Zr8HfTiGa2 (I4/mmm)

Zr8HfTiGa2 was derived from Zr4TiZn (P4/mmm) by replacing Zn by Ga, then replacing 50% of the Ti by Hf in an ordered pattern.

The geometry is from r2SCAN (500 eV cutoff) under symmetry constraints. Values from the hybrid HSE06, PBEsol and the machine-learned potential PET-OMAD-S follow a separate relaxation.

Computing times, on virtual CPUs of a shared Intel Xeon server
Method | k-points | One run
r2SCAN | 7×7×7 | 98 s on 2 CPUs
PBEsol | 7×7×7 | 92 s on 2 CPUs
r2SCAN+rVV10+SOC | 7×7×7 | 3.9 min on 4 CPUs
HSE06 | 7×7×7 | 2.1 min on 16 CPUs
HISS | 7×7×7 | 2.9 min on 16 CPUs
PET-OMAD-S | n/a | under 1 s on 1 CPU
One run is the wall time to compute the 12-atom cell from scratch, at fixed geometry with those k-points, plus any analysis of its bands, orbitals and charges, which differs between methods.

HSE06 tends to make a metal's bands too wide and its moments too large, so a GGA is often nearer to measurement. The density of states is a broadened average over interpolated bands, and can be 20% or more from the value at the Fermi level itself.

The crystal is tetragonal (I4/mmm). Its primitive cell in POSCAR format:
Zr8HfTiGa2
1.0
-3.1359 3.1359 0
-3.1359 -3.1359 0
3.1359 0 12.9981
Hf Ti Ga Zr
1 1 2 8
Direct
0 0 0
0.5 0.5 0
0.25 0.75 0.5
0.75 0.25 0.5
0.1757 0.1757 0.3513
0.6756 0.6756 0.3511
0.3244 0.3244 0.6489
0.8243 0.8243 0.6487
0.0838 0.5838 0.1675
0.5838 0.0838 0.1675
0.4162 0.9162 0.8325
0.9162 0.4162 0.8325

Property | r2SCAN | HSE06 | PBEsol | PET-OMAD-S
Formation energy (eV/atom) | −0.150 | −0.132 | −0.160 | −0.162
Volume per atom (Å³) | 21.30 | 21.39 | 20.47 | 20.47
Bulk modulus (GPa) | n/a | n/a | n/a | 90
Density of states within 0.4 eV of E_F (states/eV per atom) | 1.13 | 0.90 | 1.16 | n/a

It has no band gap in r2SCAN, and the states at the Fermi level are mainly Zr d. It has none in HSE06 or HISS either.

At 0 K, r2SCAN finds no imaginary vibration at the zone centre.